Relaxed structures: La2ScZrAs4

One point defect at a time was put into La2ScZrAs4: Sc vacancy; La-on-Sc antisite; La vacancy (site 2 of 2). The perfect cell has 32 atoms. Its lattice was held, and the atoms relaxed.

La2ScZrAs4 (P2/m), relaxed in r2SCAN:
{"group": "P2/m", "cell": {"a": 7.1, "b": 4.096, "c": 7.162, "beta": 109.28}, "sites": [["As", "2m", 0.2413, 0, 0.7198], ["As", "2n", 0.2606, 0.5, 0.2797], ["La", "1a", 0, 0, 0], ["La", "1e", 0.5, 0.5, 0], ["Sc", "1f", 0, 0.5, 0.5], ["Zr", "1g", 0.5, 0, 0.5]]}

La2ScZrAs4 (P2/m), relaxed in PBEsol:
{"group": "P2/m", "cell": {"a": 7.012, "b": 4.043, "c": 7.072, "beta": 109.28}, "sites": [["As", "2m", 0.2408, 0, 0.7197], ["As", "2n", 0.2602, 0.5, 0.2794], ["La", "1a", 0, 0, 0], ["La", "1e", 0.5, 0.5, 0], ["Sc", "1f", 0, 0.5, 0.5], ["Zr", "1g", 0.5, 0, 0.5]]}

A neutral Sc vacancy in La2ScZrAs4 (P2/m), 32-atom cell, relaxed in r2SCAN:
{"group": "C2/m", "cell": {"a": 14.2, "b": 16.384, "c": 8.254, "beta": 125.01}, "sites": [["As", "4i", 0.2411, 0, 0.722], ["As", "4i", 0.2433, 0.5, 0.7178], ["As", "8j", 0.009, 0.1243, 0.2806], ["As", "8j", 0.0143, 0.372, 0.2785], ["As", "8j", 0.2398, 0.2502, 0.7203], ["La", "2a", 0, 0, 0], ["La", "2b", 0, 0.5, 0], ["La", "4g", 0, 0.2474, 0], ["La", "8j", 0.2454, 0.3759, 0.9916], ["Sc", "2c", 0, 0, 0.5], ["Sc", "4h", 0, 0.251, 0.5], ["Zr", "8j", 0.2465, 0.376, 0.4983]]}

A neutral Sc vacancy in La2ScZrAs4 (P2/m), 32-atom cell, relaxed in PBEsol:
{"group": "C2/m", "cell": {"a": 14.024, "b": 16.17, "c": 8.151, "beta": 125.02}, "sites": [["As", "4i", 0.2405, 0, 0.722], ["As", "4i", 0.241, 0.5, 0.7155], ["As", "8j", 0.0089, 0.1247, 0.2797], ["As", "8j", 0.0143, 0.3739, 0.2827], ["As", "8j", 0.2401, 0.25, 0.7209], ["La", "2a", 0, 0, 0], ["La", "2b", 0, 0.5, 0], ["La", "4g", 0, 0.2487, 0], ["La", "8j", 0.2462, 0.3757, 0.9929], ["Sc", "2c", 0, 0, 0.5], ["Sc", "4h", 0, 0.2508, 0.5], ["Zr", "8j", 0.248, 0.3756, 0.4987]]}

A neutral La-on-Sc antisite in La2ScZrAs4 (P2/m), 32-atom cell, relaxed in r2SCAN:
{"group": "C2/m", "cell": {"a": 14.2, "b": 16.384, "c": 8.254, "beta": 125.01}, "sites": [["As", "4i", 0.2408, 0, 0.7212], ["As", "4i", 0.2495, 0, 0.2718], ["As", "8j", 0.0107, 0.1235, 0.2831], ["As", "8j", 0.0115, 0.3681, 0.2688], ["As", "8j", 0.2402, 0.2507, 0.7202], ["La", "2a", 0, 0, 0], ["La", "2b", 0, 0.5, 0], ["La", "2d", 0, 0.5, 0.5], ["La", "4g", 0, 0.244, 0], ["La", "8j", 0.2493, 0.1256, 0.997], ["Sc", "2c", 0, 0, 0.5], ["Sc", "4h", 0, 0.2485, 0.5], ["Zr", "8j", 0.2495, 0.1257, 0.5015]]}

A neutral La-on-Sc antisite in La2ScZrAs4 (P2/m), 32-atom cell, relaxed in PBEsol:
{"group": "C2/m", "cell": {"a": 14.024, "b": 16.17, "c": 8.151, "beta": 125.02}, "sites": [["As", "4i", 0.2406, 0, 0.7213], ["As", "4i", 0.2497, 0, 0.2717], ["As", "8j", 0.0107, 0.1234, 0.2833], ["As", "8j", 0.0113, 0.368, 0.2687], ["As", "8j", 0.2403, 0.2507, 0.7208], ["La", "2a", 0, 0, 0], ["La", "2b", 0, 0.5, 0], ["La", "2d", 0, 0.5, 0.5], ["La", "4g", 0, 0.2436, 0], ["La", "8j", 0.2494, 0.1256, 0.9972], ["Sc", "2c", 0, 0, 0.5], ["Sc", "4h", 0, 0.2486, 0.5], ["Zr", "8j", 0.2497, 0.1256, 0.5016]]}

A neutral La vacancy (site 2 of 2) in La2ScZrAs4 (P2/m), 32-atom cell, relaxed in r2SCAN:
{"group": "C2/m", "cell": {"a": 14.2, "b": 16.384, "c": 8.254, "beta": 125.01}, "sites": [["As", "4i", 0.2401, 0, 0.7212], ["As", "4i", 0.2409, 0.5, 0.7159], ["As", "8j", 0.0087, 0.3743, 0.2757], ["As", "8j", 0.014, 0.124, 0.2837], ["As", "8j", 0.2414, 0.2504, 0.7216], ["La", "2b", 0, 0.5, 0], ["La", "4g", 0, 0.2462, 0], ["La", "8j", 0.2445, 0.123, 0], ["Sc", "2c", 0, 0, 0.5], ["Sc", "2d", 0, 0.5, 0.5], ["Sc", "4h", 0, 0.2481, 0.5], ["Zr", "8j", 0.247, 0.1234, 0.4955]]}

A neutral La vacancy (site 2 of 2) in La2ScZrAs4 (P2/m), 32-atom cell, relaxed in PBEsol:
{"group": "C2/m", "cell": {"a": 14.024, "b": 16.17, "c": 8.151, "beta": 125.02}, "sites": [["As", "4i", 0.2402, 0, 0.7217], ["As", "4i", 0.2428, 0.5, 0.7183], ["As", "8j", 0.0086, 0.374, 0.2766], ["As", "8j", 0.0138, 0.1225, 0.2817], ["As", "8j", 0.2411, 0.2503, 0.7215], ["La", "2b", 0, 0.5, 0], ["La", "4g", 0, 0.246, 0], ["La", "8j", 0.2453, 0.1232, 0.9998], ["Sc", "2c", 0, 0, 0.5], ["Sc", "2d", 0, 0.5, 0.5], ["Sc", "4h", 0, 0.2473, 0.5], ["Zr", "8j", 0.2482, 0.1238, 0.4974]]}
